Monoclinic La3Ni4InGa from first principles

This crystal was modelled from La3Ni4Ga2 (C2/m) by replacing 50% of the Ga by In in an ordered pattern.

How was it computed?
VASP relaxed the cell in PBEsol, with PBE PAW potentials (Ni, Ga_d, In_d, La), a 450 eV cutoff, Gaussian smearing of 0.1 eV. A copy was also relaxed with the machine-learned potential PET-OMat-S.

Computing times, on virtual CPUs of a shared Intel Xeon server
Method | k-points | One run
PBEsol (VASP) | 8×8×4 | 3.5 min on 8 CPUs
PET-OMat-S | n/a | under 1 s on 1 CPU
One run is the wall time to compute the 9-atom cell from scratch, at fixed geometry with those k-points, plus any analysis of its bands, orbitals and charges, which differs between methods.

The properties listed below are for a state with no moment on Ni. The density of states is a broadened average over interpolated bands, and can be 20% or more from the value at the Fermi level itself. The k-mesh alone can make changes of about 3% in the density of states, so its trend here is hardly resolved. A review of the runs doubts the density of states, as the average over energy may be far from the value at the Fermi level itself, and can even change the other way.

What does the calculation predict?
Property | PBEsol | PET-OMat-S
Formation energy (eV/atom) | −0.445 | −0.444
Volume per atom (Å³) | 19.81 | 20.70
Bulk modulus (GPa) | n/a | 74
Density of states within 0.4 eV of E_F (states/eV per atom) | 0.79 | n/a

It has no band gap in PBEsol, and the states at the Fermi level are mainly Ni d and La d.

What is known of its stability?
At 0 K, PET-OMat-S finds no imaginary vibration in a supercell of 72 atoms.

Where are the atoms?
data_La3Ni4InGa
_symmetry_space_group_name_H-M 'Cm'
_symmetry_Int_Tables_number 8
_cell_length_a 10.097
_cell_length_b 4.24
_cell_length_c 8.392
_cell_angle_alpha 90
_cell_angle_beta 96.95
_cell_angle_gamma 90
loop_
_atom_site_label
_atom_site_fract_x
_atom_site_fract_y
_atom_site_fract_z
Ni1 0.9141 0 0.3588
Ni2 0.0712 0 0.6151
Ni3 0.7486 0 0.0975
Ni4 0.2705 0 0.933
In1 0.6749 0 0.7863
Ga1 0.3264 0 0.2188
La1 0.0008 0 0.0025
La2 0.6239 0 0.3746
La3 0.3695 0 0.6134